Crystal record: TmFe5Al7 (Imm2)

The starting structure is Materials Project mp-1216685.

Method
VASP relaxed the atoms and the lattice in PBE, with PBE PAW potentials (Al, Fe_pv, Tm_3), a 520 eV cutoff, Gaussian smearing of 0.1 eV and 6×6×6 k-points along the computed cell's own vectors. The spins are collinear and spin–orbit coupling is left out, so no moment has an orbital part. An atom's moment is the part within a sphere round it, so the atoms' moments needn't add up to the cell's. In a test, such moments on V to Ni lay typically 0.2 to 0.4 μB from measured ordered moments. In a test, a search of spin orders like the one below ended with antiparallel spins for three in four known antiferromagnets, and with parallel ones for seven in eight ferromagnets.

Computing times, on virtual CPUs of a shared server
Method | k-points | Work | Runs | Total CPU time
PBE (VASP) | 6×6×6 | 1 cell of 13 atoms, relaxed | 6 | 10 h
A total includes any relaxation, mostly from another method's geometry, and further runs for band edges, spin states, other properties or references, whose cells and meshes can differ.

The 4f electrons of Tm are frozen in the core, as in Tm³⁺, so no computed moment includes theirs. By Hund's rules the free ion has 7 μB, from spin and orbit together, and a crystal's field can lower that. The PBE formation energy is against the pure elements, each relaxed by the same method, and has no fitted corrections. In a test on known compounds, such values lay typically 0.05 eV per atom from measured enthalpies, and over 0.18 in one case of ten. It doesn't show whether the crystal is stable against other compounds.

Structure
The crystal is orthorhombic, Imm2 (No. 44), with a = 5.005 Å, b = 8.628 Å, c = 8.617 Å. These and the sites are of the conventional cell, and the computed one has 13 atoms.

Element | Site | Position | Spin moment in PBE, without the 4f electrons of Tm (μB)
Al | 2a | 0, 0, 0.3396 | −0.02
Al | 2a | 0, 0, 0.6606 | −0.02
Al | 4d | 0, 0.3417, 0.0084 | −0.02
Al | 2b | 1/2, 0, 0.2264 | −0.02
Al | 4d | 0, 0.2910, 0.4957 | −0.03
Fe | 8e | 0.2520, 0.2499, 0.2515 | 1.68
Fe | 2b | 0, 1/2, 0.2657 | 2.20
Tm | 2a | 0, 0, 0.9944 | −0.19

Results
Property | Method and value
Net spin moment of the 13-atom cell, without the 4f electrons of Tm | PBE gives 8.31 μB
Formation energy | PBE gives −0.399 eV/atom
Volume | PBE gives 14.31 Å³ per atom

In PBE the state given has parallel spins, and no gap or one of under 0.1 eV. Its spins started with sizes of 3 μB on Fe. The crystal was first relaxed from a start with parallel spins, and two other patterns of signs were then tried at that geometry. The first state is the one given. The nearest other had antiparallel spins that cancel, and lay 4 meV per atom of Fe above it. So small a difference leaves the true order open. The relaxation kept the symmetry of the atoms and their starting spins. Any distortions of under 0.02 Å were then averaged out.